Relaxed structures: GeSi2O6

In GeSi2O6, a fraction x of the Si atoms was replaced by Hf. Every composition used one cell of 9 atoms with 2 of these sites, and the atoms and the lattice relaxed.

GeHf2O6 (C2), relaxed in PBEsol (VASP):
{"group": "C2", "cell": {"a": 9.332, "b": 6.133, "c": 5.51, "beta": 107.67}, "sites": [["Ge", "2b", 0, 0.5025, 0.5], ["Hf", "4c", 0.1883, 0.2643, 0.1304], ["O", "4c", 0.0003, 0.3354, 0.7652], ["O", "4c", 0.1639, 0.6544, 0.5527], ["O", "4c", 0.1974, 0.9947, 0.9535]]}
